Relaxed structures: Hf3Ti2N5

Biaxial strain was applied to Hf3Ti2N5 in the (100) plane. Positive strain is tensile. Indices refer to the conventional cell of the ordered crystal (C2/m). On the cubic axes of the simpler crystal in which Ti and Hf aren't told apart, (100) is of the type {211}. The atoms and the rest of the lattice relaxed, so that the only stress is the imposed one.

Hf3Ti2N5 (C2/m), -1.5% biaxial strain in the (100) plane, relaxed in PBE:
{"group": "C2/m", "cell": {"a": 10.496, "b": 3.102, "c": 7.581, "beta": 118.98}, "sites": [["Hf", "2c", 0, 0, 0.5], ["Hf", "4i", 0.0985, 0.5, 0.9017], ["N", "2a", 0, 0, 0], ["N", "4i", 0.1032, 0.5, 0.3993], ["N", "4i", 0.2034, 0, 0.7982], ["Ti", "4i", 0.2049, 0, 0.3138]]}

Hf3Ti2N5 (C2/m), -0.75% biaxial strain in the (100) plane, relaxed in PBE:
{"group": "C2/m", "cell": {"a": 10.456, "b": 3.126, "c": 7.639, "beta": 119.19}, "sites": [["Hf", "2c", 0, 0, 0.5], ["Hf", "4i", 0.098, 0.5, 0.901], ["N", "2a", 0, 0, 0], ["N", "4i", 0.1032, 0.5, 0.4], ["N", "4i", 0.2031, 0, 0.7986], ["Ti", "4i", 0.2045, 0, 0.3131]]}

Hf3Ti2N5 (C2/m), +0.75% biaxial strain in the (100) plane, relaxed in PBE:
{"group": "C2/m", "cell": {"a": 10.382, "b": 3.173, "c": 7.755, "beta": 119.64}, "sites": [["Hf", "2c", 0, 0, 0.5], ["Hf", "4i", 0.0969, 0.5, 0.8998], ["N", "2a", 0, 0, 0], ["N", "4i", 0.1031, 0.5, 0.4013], ["N", "4i", 0.2025, 0, 0.7993], ["Ti", "4i", 0.2035, 0, 0.3118]]}

Hf3Ti2N5 (C2/m), +1.5% biaxial strain in the (100) plane, relaxed in PBE:
{"group": "C2/m", "cell": {"a": 10.35, "b": 3.197, "c": 7.812, "beta": 119.88}, "sites": [["Hf", "2c", 0, 0, 0.5], ["Hf", "4i", 0.0964, 0.5, 0.8992], ["N", "2a", 0, 0, 0], ["N", "4i", 0.103, 0.5, 0.4019], ["N", "4i", 0.2021, 0, 0.7997], ["Ti", "4i", 0.2031, 0, 0.3112]]}

Hf3Ti2N5 (C2/m), +1.5% biaxial strain in the (100) plane, other dimensions held, relaxed in PBE:
{"group": "C2/m", "cell": {"a": 10.455, "b": 3.197, "c": 7.812, "beta": 119.78}, "sites": [["Hf", "2c", 0, 0, 0.5], ["Hf", "4i", 0.0967, 0.5, 0.9002], ["N", "2a", 0, 0, 0], ["N", "4i", 0.1024, 0.5, 0.4011], ["N", "4i", 0.2019, 0, 0.7998], ["Ti", "4i", 0.2036, 0, 0.3129]]}
